Relaxed structures from a DFT study of Si on O's site in BeO (P63mc)

They can include metastable forms and reference structures, such as a clean host or a free molecule. Learned potentials proposed many of the starting structures, and made any amorphous part.

A periodic cell (Be112O111Si, charge -1, atomic moments summing to 0.6 μB), relaxed in r2SCAN:
224
Lattice="-1.3454 11.6517 -4.3705 -9.4179 6.991 4.3705 9.4179 -2.3303 8.741" pbc="T T T"
O -1.35 8.537 -2.721
O 0.098 10.726 -2.723
O -2.761 10.807 -2.722
O -4.153 13.188 -2.721
Be -1.335 10.113 -2.185
Be -2.986 12.281 -2.047
O -0.003 3.197 -0.696
O -1.355 5.462 -0.55
O -2.695 7.778 -0.542
O 0 7.775 -0.539
O -4.057 10.078 -0.531
O -1.346 10.105 -0.526
O 1.373 10.066 -0.522
O -5.414 12.423 -0.528
O -2.796 12.371 -0.459
O -6.724 14.752 -0.54
Be 0.007 1.558 -0.383
Be -1.334 3.893 -0.01
Be -2.697 6.227 -0.007
Be -0.005 6.224 -0.008
Be -4.045 8.54 -0.001
Be 1.355 8.533 0.004
Be -1.347 8.553 -0.005
Be -5.39 10.871 0.002
Be -2.7 10.853 0.045
Be 2.7 10.868 0.004
Be -6.739 13.203 0.001
Be -4.064 13.212 0.047
Be -8.068 15.528 -0.008
Be 0.017 10.846 0.051
Si 0.021 1.56 1.587
O -1.43 4.048 1.647
O 1.355 3.973 1.649
O -5.389 6.217 1.643
O -2.725 6.269 1.644
O -6.708 8.554 1.605
O -4.046 8.556 1.648
O 4.038 8.552 1.646
O -8.055 10.888 1.604
O -9.422 13.201 1.642
O -6.724 13.193 1.649
O -8.044 15.481 1.644
O -5.379 15.528 1.648
O -4.05 3.89 1.651
O 2.701 6.241 1.65
O -0.005 6.253 1.651
O 1.35 8.548 1.656
O -1.351 8.553 1.651
O -5.384 10.875 1.653
O -2.696 10.859 1.678
O 0 10.854 1.683
O 2.688 10.876 1.655
O -4.054 13.209 1.677
O -1.347 13.2 1.739
Be -2.681 3.113 2.185
Be 2.661 3.088 2.189
Be -4.043 5.445 2.179
Be 4.029 5.433 2.183
Be -1.39 5.532 2.19
Be 1.36 5.489 2.188
Be -5.382 7.769 2.178
Be -2.706 7.797 2.184
Be -0.002 7.789 2.185
Be 2.697 7.781 2.185
Be -6.731 10.096 2.173
Be -4.044 10.103 2.194
Be -1.349 10.102 2.2
Be 1.345 10.101 2.195
Be 4.032 10.103 2.179
Be -8.073 12.429 2.178
Be -5.383 12.421 2.196
Be -2.662 12.445 2.173
Be -0.031 12.444 2.17
Be -6.712 14.733 2.184
Be -9.418 14.755 2.179
Be -4.039 14.754 2.196
Be -8.016 17.007 2.191
Be 1.578 0.56 2.298
Be -0.09 3.416 2.301
O -7.995 7.722 3.673
O 4.072 0.768 3.845
Be 0.015 1.558 3.776
O -2.689 3.107 3.844
O 2.681 3.1 3.845
O 5.379 3.106 3.834
O -6.712 5.421 3.822
O -4.031 5.437 3.831
O 4.028 5.434 3.833
O -1.361 5.479 3.847
O 1.352 5.47 3.843
O -5.368 7.762 3.825
O -2.694 7.784 3.835
O -0.003 7.783 3.836
O 2.689 7.775 3.834
O 5.37 7.758 3.825
O -6.743 10.091 3.831
O -4.05 10.097 3.843
O -1.353 10.102 3.847
O 1.342 10.099 3.841
O 4.023 10.098 3.826
O -8.073 12.446 3.826
O -5.391 12.418 3.844
O -6.718 14.75 3.836
O -4.042 14.751 3.839
O 1.463 0.701 3.929
O -0.009 3.243 3.925
O -2.706 12.421 3.854
O 0.008 12.423 3.853
Be -2.687 15.522 4.348
Be 2.717 1.546 4.413
Be 5.392 1.553 4.373
Be -4.034 3.881 4.365
Be -1.365 3.912 4.418
Be 1.353 3.906 4.408
Be 4.027 3.877 4.364
Be -8.061 6.222 4.36
Be -5.377 6.208 4.362
Be -2.699 6.232 4.372
Be -0.003 6.228 4.371
Be 2.692 6.224 4.37
Be 5.375 6.211 4.361
Be -6.739 8.523 4.358
Be -4.04 8.548 4.37
Be 4.033 8.547 4.362
Be -1.349 8.555 4.37
Be 1.343 8.551 4.368
Be 6.72 8.559 4.352
Be -8.099 10.876 4.356
Be -5.4 10.865 4.377
Be -2.704 10.88 4.372
Be -0.005 10.883 4.369
Be 2.686 10.875 4.367
Be -6.727 13.203 4.37
Be -4.04 13.195 4.372
Be -1.349 13.202 4.351
Be 1.344 13.198 4.369
Be -5.378 15.532 4.368
O 6.707 -0.764 5.983
O 2.708 1.557 6.048
O 5.384 1.557 6.024
O -1.365 3.894 6.048
O 1.36 3.891 6.043
O 4.035 3.876 6.016
O 6.721 3.886 6.014
O -5.353 6.193 6.02
O -2.687 6.218 6.021
O -0.001 6.216 6.02
O 2.688 6.211 6.019
O 5.363 6.187 6.012
O -6.63 8.512 6.021
O -4.007 8.545 6.018
O -1.341 8.547 6.017
O 1.336 8.545 6.017
O 4.011 8.534 6.018
O -5.393 10.871 6.025
O -2.701 10.875 6.024
O -0.016 10.876 6.021
O 2.649 10.875 6.016
O -4.045 13.2 6.024
O -1.351 13.202 6.021
O 1.341 13.2 6.02
O -2.697 15.514 5.985
Be 6.728 0.78 6.545
Be -0.001 3.067 6.532
Be 8.066 3.113 6.546
Be 4.028 5.419 6.547
Be 6.725 5.438 6.548
Be -2.68 7.77 6.548
Be -0.003 7.768 6.547
Be 2.678 7.761 6.545
Be -1.356 10.104 6.548
Be 1.32 10.102 6.549
Be -4.04 14.754 6.547
Be -1.347 14.757 6.541
Be 4.038 0.778 6.565
Be 2.692 3.101 6.563
Be 5.38 3.107 6.553
Be -4.023 5.426 6.55
Be -1.345 5.436 6.557
Be 1.343 5.433 6.555
Be 5.341 7.715 6.555
Be -5.324 7.757 6.559
Be -4.046 10.098 6.553
Be 3.959 10.093 6.557
Be -2.695 12.43 6.55
Be -0.008 12.432 6.551
Be 2.684 12.43 6.551
O 8.005 -1.59 8.064
O 4.043 0.774 8.212
O 6.734 0.776 8.202
O -0.002 3.11 8.206
O 2.697 3.101 8.206
O 5.382 3.107 8.204
O -4.029 5.429 8.198
O -1.348 5.44 8.2
O 1.347 5.439 8.198
O 4.035 5.427 8.194
O -2.687 7.771 8.19
O -0.002 7.774 8.192
O 2.687 7.768 8.187
O -1.353 10.107 8.194
O 1.332 10.104 8.195
O -2.695 12.431 8.203
O -0.005 12.43 8.205
O -1.348 14.766 8.202
Be 6.735 -0.785 8.726
Be 5.388 1.551 8.744
Be 1.341 3.868 8.716
Be 4.033 3.878 8.737
Be -2.697 6.219 8.72
Be -0.001 6.215 8.716
Be 2.698 6.217 8.715
Be -1.355 8.555 8.716
Be 1.35 8.552 8.715
Be -2.698 10.88 8.735
Be -0.009 10.879 8.734
Be -1.349 13.214 8.741
O 1.346 3.858 10.349
O -1.366 8.561 10.346
O -0.001 6.216 10.354
Be -1.382 5.416 10.84
Be 1.384 5.411 10.833
Be -0.002 7.816 10.833
Be 2.689 3.1 10.917

A periodic cell (Be112O111Si, charge +1, atomic moments summing to 0.6 μB), relaxed in r2SCAN:
224
Lattice="-1.3454 11.6517 -4.3705 -9.4179 6.991 4.3705 9.4179 -2.3303 8.741" pbc="T T T"
O -1.345 8.548 -2.727
O 0.075 10.79 -2.745
O -2.735 10.86 -2.727
O -4.2 13.214 -2.726
Be -1.337 10.108 -2.196
Be -2.986 12.375 -2.13
O -1.341 5.432 -0.532
O -2.687 7.777 -0.544
O 0.001 7.771 -0.538
O -4.045 10.098 -0.54
O -1.346 10.111 -0.549
O 1.357 10.093 -0.54
O -5.404 12.426 -0.529
O -2.729 12.43 -0.533
O -6.727 14.747 -0.539
O 0.003 3.002 -0.417
Be -1.391 3.907 0.047
Be -2.698 6.232 -0.003
Be -0.002 6.225 0.008
Be -4.032 8.548 -0.009
Be 1.348 8.544 0
Be -1.342 8.555 -0.008
Be -5.385 10.877 0.001
Be -2.695 10.87 -0.001
Be 0.003 10.874 -0.015
Be -6.739 13.203 0.006
Be -4.064 13.22 0.018
Be -8.066 15.518 -0.006
Be -5.39 15.537 0
Be -9.388 17.827 -0.026
Si 0.011 1.689 1.379
O -5.386 6.219 1.639
O -2.721 6.274 1.646
O -6.686 8.554 1.607
O -4.031 8.566 1.64
O -1.343 8.567 1.644
O 1.348 8.558 1.649
O 4.038 8.55 1.647
O -2.693 10.883 1.644
O -0.002 10.886 1.635
O 2.684 10.88 1.645
O -1.347 13.209 1.621
O -8.055 15.503 1.645
O -4.064 3.9 1.651
O -1.437 4.043 1.679
O 1.362 3.967 1.682
O 2.703 6.241 1.652
O -0.003 6.252 1.66
O -8.075 10.87 1.664
O -5.386 10.878 1.653
O -9.42 13.201 1.654
O -6.731 13.194 1.657
O -4.045 13.208 1.654
O -5.381 15.529 1.65
Be 1.625 0.653 2.148
Be -2.726 3.131 2.2
Be 2.708 3.107 2.197
Be 4.038 5.44 2.186
Be -4.043 5.451 2.182
Be 1.366 5.51 2.201
Be -1.393 5.551 2.203
Be -5.346 7.768 2.172
Be -2.693 7.807 2.183
Be 0.001 7.8 2.187
Be 2.692 7.786 2.185
Be -6.712 10.097 2.186
Be -4.035 10.109 2.183
Be -1.345 10.113 2.178
Be 1.338 10.108 2.177
Be 4.008 10.097 2.178
Be -8.074 12.44 2.195
Be -5.385 12.426 2.191
Be -2.691 12.434 2.173
Be -0.003 12.434 2.167
Be -6.72 14.744 2.186
Be -9.416 14.76 2.182
Be -4.046 14.756 2.191
Be -8.024 17.035 2.18
Be -0.089 3.468 2.357
O -7.966 7.689 3.674
O 1.363 0.779 3.792
O 4.057 0.773 3.837
O -2.696 3.116 3.846
O 2.689 3.112 3.838
O 5.385 3.108 3.835
O -6.702 5.409 3.816
O -4.025 5.438 3.833
O 4.033 5.438 3.836
O -5.347 7.762 3.817
O -2.68 7.784 3.835
O 0.002 7.784 3.84
O 2.688 7.777 3.836
O 5.374 7.76 3.827
O -6.73 10.088 3.842
O -4.036 10.103 3.834
O -1.348 10.107 3.83
O 1.335 10.104 3.829
O 4.018 10.097 3.822
O -8.081 12.414 3.844
O -5.386 12.424 3.839
O -2.692 12.431 3.826
O -0.003 12.43 3.821
O -6.726 14.754 3.836
O -4.042 14.754 3.834
O -0.013 3.188 3.914
O -1.352 5.474 3.856
O 1.349 5.465 3.851
Be -0.004 1.572 4.33
Be -2.692 15.512 4.344
Be 4.041 -0.779 4.367
Be 2.704 1.559 4.362
Be 5.388 1.559 4.374
Be -1.38 3.923 4.418
Be 1.366 3.915 4.402
Be 4.041 3.885 4.367
Be -5.364 6.206 4.36
Be -2.695 6.235 4.379
Be 0 6.237 4.382
Be 2.697 6.228 4.375
Be 5.38 6.208 4.364
Be -6.68 8.53 4.352
Be 4.028 8.544 4.365
Be 6.72 8.521 4.362
Be -4.016 8.551 4.368
Be -1.34 8.557 4.37
Be 1.342 8.555 4.369
Be -8.039 10.884 4.412
Be -5.372 10.876 4.377
Be -2.69 10.88 4.365
Be -0.007 10.88 4.363
Be 2.671 10.877 4.365
Be 5.34 10.877 4.368
Be -6.723 13.209 4.374
Be -4.038 13.2 4.366
Be -1.347 13.197 4.358
Be 1.342 13.2 4.359
Be -5.383 15.533 4.368
O 6.702 -0.77 6.002
O 2.692 1.554 6.008
O 5.387 1.556 6.026
O -1.359 3.896 6.046
O 1.356 3.893 6.038
O 4.041 3.88 6.016
O 6.73 3.884 6.021
O -5.35 6.199 6.014
O -2.68 6.218 6.032
O 0.003 6.218 6.038
O 2.69 6.214 6.027
O 5.376 6.203 6.013
O -6.563 8.536 6.004
O -3.981 8.549 6.019
O -1.329 8.548 6.027
O 1.336 8.544 6.026
O 4.013 8.539 6.019
O -5.374 10.883 6.024
O -2.689 10.878 6.017
O -0.016 10.875 6.017
O 2.635 10.872 6.016
O -4.037 13.2 6.016
O -1.349 13.198 6.012
O 1.338 13.193 6.009
O -2.698 15.508 5.99
Be 4.034 0.778 6.549
Be -0.001 3.105 6.539
Be 2.701 3.103 6.548
Be 4.038 5.429 6.547
Be 6.73 5.442 6.549
Be 2.679 7.766 6.55
Be -0.006 12.423 6.55
Be -4.051 14.738 6.548
Be -1.344 14.738 6.536
Be 6.715 0.78 6.563
Be 5.385 3.11 6.555
Be 8.07 3.125 6.563
Be -4.022 5.427 6.553
Be -1.344 5.444 6.564
Be 1.349 5.441 6.558
Be 5.351 7.738 6.551
Be -5.284 7.755 6.557
Be -2.664 7.773 6.556
Be 0.003 7.771 6.556
Be -4.025 10.101 6.553
Be -1.35 10.102 6.553
Be 1.314 10.099 6.554
Be 3.938 10.091 6.56
Be -2.692 12.424 6.551
Be 2.675 12.424 6.551
O 8.033 -1.595 8.119
O 4.033 0.776 8.199
O 6.726 0.774 8.219
O -0.002 3.097 8.185
O 2.699 3.1 8.19
O 5.386 3.109 8.204
O -4.031 5.433 8.202
O -1.337 5.44 8.23
O 1.343 5.438 8.224
O 4.042 5.434 8.193
O -2.682 7.771 8.21
O 0.001 7.758 8.236
O 2.687 7.773 8.202
O -1.348 10.094 8.21
O 1.334 10.093 8.211
O -2.69 12.427 8.203
O -0.001 12.423 8.203
O -1.341 14.759 8.193
Be 5.364 1.56 8.745
Be 1.35 3.854 8.703
Be 4.039 3.883 8.731
Be -2.705 6.222 8.724
Be 0.004 6.206 8.708
Be 2.715 6.223 8.71
Be 1.354 8.55 8.731
Be -1.353 8.551 8.733
Be -2.691 10.877 8.74
Be -0.006 10.875 8.742
Be -1.344 13.199 8.736
O 1.356 3.84 10.339
O -1.343 8.543 10.407
O 0.006 6.203 10.503
Be 1.492 5.349 10.807
Be -1.461 5.369 10.84
Be -0.001 7.825 10.835
Be 2.708 3.077 10.91
Be 0.047 6.088 12.247

A periodic cell (Be112O111Si, charge +3, atomic moments summing to 0.5 μB), relaxed in r2SCAN:
224
Lattice="-1.3454 11.6517 -4.3705 -9.4179 6.991 4.3705 9.4179 -2.3303 8.741" pbc="T T T"
O -1.342 8.551 -2.729
O -2.711 10.856 -2.743
O 0.008 10.891 -2.724
O -4.117 13.212 -2.709
Be -1.35 10.097 -2.18
Be -2.826 12.382 -2.184
O -2.689 12.433 -0.575
O -6.722 14.767 -0.55
O -1.337 5.42 -0.529
O -2.687 7.766 -0.542
O 0 7.761 -0.541
O -4.03 10.097 -0.546
O -1.343 10.102 -0.545
O 1.345 10.098 -0.544
O -5.389 12.424 -0.536
O -0.051 2.978 -0.329
Be -2.694 6.23 0
Be 0.006 6.224 0.004
Be -4.029 8.545 -0.004
Be -1.343 8.546 -0.004
Be 1.342 8.542 -0.005
Be -5.356 10.873 -0.002
Be -2.687 10.867 -0.008
Be 0 10.867 -0.006
Be 2.676 10.872 -0.005
Be -6.716 13.229 -0.005
Be -4.042 13.202 -0.005
Be -8.067 15.529 -0.011
Be -9.401 17.798 0.004
Be -1.38 3.95 0.087
Si 0.098 1.484 0.642
O -4.027 3.888 1.629
O -5.384 6.217 1.644
O -2.69 6.222 1.648
O 2.696 6.227 1.642
O -4.042 8.545 1.645
O -1.344 8.547 1.646
O 1.346 8.548 1.645
O 4.042 8.551 1.632
O -8.03 10.903 1.587
O -5.384 10.865 1.645
O -2.69 10.875 1.635
O 0.002 10.877 1.636
O 2.695 10.875 1.643
O -9.42 13.198 1.641
O -6.729 13.209 1.643
O -4.036 13.195 1.633
O -1.344 13.201 1.619
O -8.073 15.536 1.64
O -5.384 15.531 1.639
O -1.349 3.9 1.695
O 1.366 3.921 1.668
O 0.001 6.221 1.657
O -6.763 8.542 1.66
Be 1.55 0.762 2.234
Be -2.717 3.109 2.218
Be 2.734 3.121 2.201
Be -4.036 5.446 2.18
Be 4.042 5.442 2.175
Be -1.357 5.492 2.213
Be 1.367 5.49 2.196
Be -5.376 7.765 2.178
Be -2.692 7.781 2.178
Be 0 7.783 2.182
Be 2.689 7.776 2.173
Be -6.715 10.096 2.184
Be -4.032 10.099 2.176
Be -1.345 10.101 2.173
Be 1.339 10.098 2.175
Be 4.013 10.082 2.18
Be -8.069 12.448 2.178
Be -5.383 12.423 2.173
Be -2.689 12.422 2.169
Be -0.001 12.424 2.17
Be -4.054 14.737 2.159
Be -9.418 14.765 2.179
Be -6.73 14.756 2.177
Be -8.05 17.073 2.185
Be 0.03 3.331 2.292
O 1.362 0.79 3.813
O 4.046 0.775 3.836
O -2.692 3.109 3.843
O 0.008 3.117 3.837
O 2.702 3.117 3.838
O 5.384 3.118 3.825
O -6.724 5.438 3.825
O -4.031 5.44 3.829
O 1.346 5.448 3.847
O 4.038 5.446 3.826
O -5.381 7.768 3.825
O -2.685 7.769 3.833
O 0.004 7.769 3.845
O 2.693 7.773 3.827
O 5.385 7.779 3.81
O -6.743 10.09 3.837
O -4.038 10.098 3.826
O -1.344 10.098 3.826
O 1.347 10.097 3.826
O 4.039 10.097 3.821
O -8.086 12.402 3.828
O -5.39 12.42 3.823
O -2.688 12.426 3.82
O 0.008 12.425 3.82
O -4.053 14.734 3.803
O -6.734 14.752 3.826
O -1.34 5.445 3.855
O -8.107 7.753 3.895
Be 0.002 1.543 4.344
Be 5.35 1.583 4.347
Be 6.717 8.501 4.347
Be -2.694 15.395 4.286
Be 2.706 1.568 4.378
Be -4.042 3.89 4.365
Be -1.36 3.888 4.382
Be 1.376 3.894 4.383
Be 4.045 3.901 4.367
Be -5.373 6.213 4.362
Be -2.696 6.222 4.362
Be 0.005 6.224 4.368
Be 2.702 6.222 4.361
Be 5.381 6.213 4.359
Be 4.031 8.537 4.36
Be -6.662 8.558 4.399
Be -4.023 8.552 4.355
Be -1.342 8.554 4.35
Be 1.351 8.55 4.354
Be -8.028 10.893 4.389
Be -5.368 10.88 4.364
Be -2.689 10.875 4.354
Be 0 10.875 4.352
Be 2.676 10.875 4.359
Be 5.305 10.853 4.426
Be -6.724 13.205 4.361
Be -4.044 13.178 4.354
Be -1.335 13.177 4.355
Be -5.395 15.521 4.351
O -2.695 15.473 5.946
O 2.692 1.556 6.015
O 5.366 1.569 6.002
O -1.344 3.884 6.03
O 1.353 3.884 6.015
O 4.04 3.889 6.019
O 6.737 3.88 6.016
O -5.37 6.211 6.012
O -2.683 6.209 6.031
O 2.694 6.212 6.012
O 5.38 6.209 6.01
O -4.001 8.55 6.006
O -1.327 8.547 6.029
O 1.346 8.544 6.029
O 4.031 8.542 6.007
O -6.604 8.556 6.036
O -5.371 10.885 6.012
O -2.686 10.881 6.006
O -0.002 10.881 6.005
O 2.673 10.88 6.004
O -4.038 13.201 6.005
O -1.339 13.204 6.007
O 1.346 13.213 6.008
O -0.004 6.22 6.072
Be 4.019 0.775 6.545
Be 6.652 0.82 6.485
Be 0.016 3.087 6.528
Be 5.379 3.129 6.548
Be -4.046 5.421 6.534
Be -1.362 5.422 6.505
Be 1.376 5.424 6.526
Be 4.043 5.436 6.549
Be 6.73 5.444 6.55
Be 5.365 7.746 6.549
Be -2.684 7.779 6.513
Be 0.01 7.794 6.487
Be 2.705 7.758 6.53
Be -4.024 10.111 6.539
Be -1.345 10.125 6.525
Be 1.336 10.121 6.527
Be -2.69 12.43 6.54
Be 0.003 12.431 6.541
Be 2.685 12.432 6.542
Be -4.057 14.737 6.536
Be -1.339 14.738 6.542
Be 2.702 3.105 6.552
Be 8.08 3.13 6.561
Be -5.308 7.759 6.559
Be 3.981 10.087 6.565
Be 8.481 -0.223 7.41
O 6.811 0.731 8.15
O 4.053 0.777 8.194
O 0.018 3.086 8.176
O 2.697 3.107 8.203
O 5.394 3.099 8.199
O -4.048 5.431 8.187
O 1.355 5.431 8.199
O 4.038 5.437 8.206
O -2.707 7.782 8.176
O 2.715 7.76 8.183
O -1.349 10.115 8.187
O 1.353 10.124 8.178
O -2.692 12.436 8.196
O 0.001 12.434 8.196
O -1.349 14.762 8.193
O 8.113 -1.492 8.271
O -1.353 5.423 8.298
O 0.008 7.78 8.325
Be 0.034 6.182 8.519
Be 2.69 1.551 8.73
Be 5.354 1.571 8.737
Be 1.357 3.861 8.731
Be 4.04 3.886 8.736
Be 2.713 6.212 8.738
Be -2.779 6.257 8.657
Be -1.436 8.609 8.655
Be 1.478 8.624 8.664
Be -2.699 10.898 8.731
Be 0.003 10.894 8.727
Be -1.347 13.196 8.734
Be 0.05 7.855 10.105
Be -1.408 5.341 10.202
O -2.697 6.234 10.345
O 1.328 3.907 10.392
O -1.354 8.531 10.363
O -0.077 6.262 10.453
Be 2.698 3.105 10.915
Be 1.351 5.425 10.945

A periodic cell (Be112O111Si, charge +6), relaxed in r2SCAN:
224
Lattice="-1.3454 11.6517 -4.3705 -9.4179 6.991 4.3705 9.4179 -2.3303 8.741" pbc="T T T"
O -1.346 8.557 -2.717
O -2.685 10.881 -2.717
O -0.003 10.871 -2.734
O -4.038 13.213 -2.718
Be -1.345 10.072 -2.188
Be -3.068 12.217 -2.126
O -2.671 12.451 -0.574
O 0.003 3.111 -0.533
O -1.346 5.434 -0.534
O -2.696 7.759 -0.541
O -0.001 7.763 -0.536
O -4.047 10.089 -0.546
O -1.344 10.085 -0.526
O 1.344 10.093 -0.546
O -5.374 12.439 -0.517
O -6.745 14.764 -0.544
Be -1.364 3.892 -0.037
Be -2.699 6.204 -0.013
Be -0.009 6.211 -0.009
Be -4.05 8.491 -0.019
Be -1.35 8.48 0.007
Be 1.343 8.515 0.006
Be -2.709 10.681 0.036
Be -5.398 10.868 -0.009
Be -6.771 13.221 -0.019
Be -4.149 13.28 0.023
Be -8.1 15.532 -0.02
Be -9.423 17.848 -0.04
Be 0.016 10.705 0.052
O -4.041 3.881 1.65
O -5.403 6.202 1.64
O 2.705 6.227 1.643
O -6.729 8.547 1.639
O -4.06 8.486 1.633
O 1.347 8.537 1.647
O 4.034 8.555 1.647
O -2.737 10.76 1.632
O -8.066 10.885 1.649
O -0.003 10.863 1.643
O 2.681 10.879 1.645
O -9.423 13.207 1.647
O -6.736 13.217 1.641
O -1.252 13.165 1.569
O -8.08 15.528 1.641
O -5.418 15.558 1.632
O -1.345 3.886 1.653
O 1.352 3.885 1.653
O -2.702 6.209 1.65
O 0 6.199 1.662
O -1.346 8.524 1.653
O -5.363 10.888 1.66
O -3.927 13.239 1.676
Be 1.739 0.554 2.222
Be -2.72 3.129 2.179
Be 2.715 3.122 2.183
Be 0.003 3.542 2.239
Be -4.058 5.437 2.168
Be 4.041 5.441 2.191
Be -1.382 5.503 2.177
Be 1.383 5.514 2.175
Be -5.399 7.731 2.175
Be -2.696 7.75 2.182
Be 0.005 7.766 2.187
Be 2.697 7.782 2.191
Be -4.111 9.947 2.185
Be -1.333 10.049 2.208
Be -6.749 10.088 2.178
Be 1.368 10.07 2.194
Be 4.026 10.105 2.19
Be -8.107 12.439 2.18
Be -5.557 12.381 2.23
Be 0.107 12.368 2.216
Be -9.431 14.75 2.175
Be -6.773 14.761 2.187
Be -4.208 14.85 2.241
Be -8.043 17.028 2.173
Be -3.218 11.961 2.371
Be -2.428 13.824 2.423
O -2.702 12.492 3.741
O 1.359 0.776 3.754
O 4.047 0.784 3.825
O 0.003 3.086 3.79
O 2.708 3.115 3.839
O 5.393 3.11 3.828
O -6.733 5.441 3.829
O 4.043 5.446 3.829
O -4.049 5.452 3.828
O 1.355 5.461 3.824
O -8.07 7.766 3.825
O -5.386 7.777 3.827
O -2.69 7.773 3.831
O -0.003 7.767 3.836
O 2.694 7.786 3.832
O 5.384 7.776 3.834
Be -9.417 8.548 3.814
O -6.73 10.1 3.829
O -4.033 10.12 3.816
O -1.348 10.106 3.832
O 1.338 10.1 3.827
O 4.038 10.109 3.836
O -8.075 12.427 3.836
O -5.379 12.428 3.823
O 0.005 12.423 3.799
O -6.726 14.761 3.83
O -4.043 14.765 3.815
O -2.713 3.126 3.854
O -1.345 5.431 3.853
Si 0.047 1.533 4.338
Be -4.103 3.921 4.337
Be -5.395 6.225 4.349
Be 6.727 8.532 4.343
Be -6.718 8.554 4.333
Be -8.064 10.883 4.344
Be 4.043 -0.776 4.377
Be 2.856 1.629 4.423
Be 5.423 1.57 4.378
Be 4.099 3.915 4.375
Be -1.46 3.95 4.396
Be 1.515 4.007 4.404
Be -2.72 6.239 4.357
Be 0.005 6.24 4.369
Be 5.395 6.216 4.361
Be 2.733 6.261 4.361
Be -4.032 8.533 4.364
Be -1.339 8.539 4.377
Be 1.346 8.55 4.375
Be 4.038 8.559 4.359
Be -2.669 10.807 4.418
Be -5.394 10.863 4.387
Be 0.01 10.857 4.387
Be 2.683 10.879 4.362
Be -6.749 13.218 4.377
Be -4.093 13.229 4.426
Be -1.284 13.169 4.407
Be -5.428 15.566 4.4
Be -2.738 15.572 4.416
O 6.715 -0.773 6.013
O 2.701 1.562 6.011
O 5.387 1.552 6.018
O -1.316 3.772 6.045
O 4.052 3.888 6.014
O 6.73 3.887 6.019
O 1.429 3.99 5.998
O -5.396 6.228 6.018
O -2.704 6.219 6.015
O -0.001 6.195 6.035
O 5.388 6.208 6.013
O 2.732 6.268 6.011
O -1.34 8.541 6.022
O 1.346 8.55 6.025
O -6.717 8.553 6.006
O -4.02 8.556 6.007
O 4.055 8.571 6.027
O -5.382 10.875 6.02
O -2.686 10.887 6.009
O -0.006 10.875 6.014
O 2.678 10.883 6.015
O -4.036 13.209 6.013
O -1.353 13.208 5.992
O 1.332 13.203 6.009
O -2.7 15.532 6.009
Be 6.729 0.787 6.549
Be 8.065 3.118 6.546
Be 4.055 5.434 6.549
Be 6.734 5.426 6.544
Be 5.341 7.706 6.54
Be -5.304 7.775 6.547
Be 3.96 10.109 6.548
Be 2.674 12.436 6.542
Be 4.073 0.77 6.562
Be 2.745 3.119 6.573
Be 5.4 3.107 6.553
Be -4.063 5.472 6.561
Be -1.385 5.614 6.607
Be 1.436 5.582 6.562
Be -2.683 7.802 6.56
Be 0.009 7.804 6.566
Be 2.702 7.809 6.555
Be -4.026 10.109 6.559
Be -1.335 10.1 6.565
Be 1.332 10.106 6.554
Be -2.69 12.429 6.569
Be 0.003 12.417 6.56
Be -1.353 14.747 6.558
Be -4.055 14.758 6.568
Be 0.15 3.765 6.72
O -0.055 3.09 8.113
O 8.071 -1.553 8.204
O 4.033 0.779 8.196
O 6.728 0.777 8.206
O 2.68 3.099 8.194
O 5.378 3.104 8.203
O -4.041 5.441 8.2
O -1.339 5.439 8.206
O 1.331 5.435 8.201
O 4.026 5.428 8.194
O -2.684 7.769 8.2
O 0.003 7.765 8.214
O 2.691 7.776 8.208
O -1.348 10.098 8.199
O 1.339 10.101 8.202
O -2.688 12.433 8.199
O -0.014 12.43 8.197
O -1.35 14.764 8.2
Be 6.714 -0.759 8.707
Be 5.378 1.559 8.733
Be 4.044 3.874 8.734
Be -2.715 6.239 8.749
Be 2.712 6.226 8.735
Be -1.344 8.56 8.738
Be 1.345 8.56 8.733
Be -2.676 10.881 8.742
Be -0.012 10.878 8.734
Be -1.348 13.198 8.738
Be 2.711 1.55 8.751
Be 1.416 3.898 8.771
Be 0.005 6.243 8.762
O 1.33 3.874 10.372
O -1.348 8.552 10.387
O -0.004 6.216 10.452
Be 2.692 3.085 10.92
Be -1.401 5.421 10.886
Be 1.387 5.411 10.875
Be -0.006 7.833 10.873
